Relaxed structures: Co2Cu

In Co2Cu, every Co atom was replaced by Ru, Rh or Ir. Each began in the structure of Co2Cu, and the atoms and the lattice relaxed within its symmetry.

Ru2Cu (I4/mcm), unstable to distortion according to a learned potential, relaxed in PBE (Quantum ESPRESSO):
{"group": "I4/mcm", "cell": {"a": 6.002, "c": 4.485}, "sites": [["Cu", "4a", 0, 0, 0.25], ["Ru", "8h", 0.1426, 0.3574, 0]]}

Rh2Cu (I4/mcm), spin-polarized, relaxed in PBE (Quantum ESPRESSO):
{"group": "I4/mcm", "cell": {"a": 6.026, "c": 4.587}, "sites": [["Cu", "4a", 0, 0, 0.25], ["Rh", "8h", 0.1486, 0.3514, 0]]}

Ru2Cu (I4/mcm), held on the lattice of Co2Cu, relaxed in PBE (Quantum ESPRESSO):
{"group": "I4/mcm", "cell": {"a": 5.601, "c": 4.554}, "sites": [["Cu", "4a", 0, 0, 0.25], ["Ru", "8h", 0.148, 0.352, 0]]}
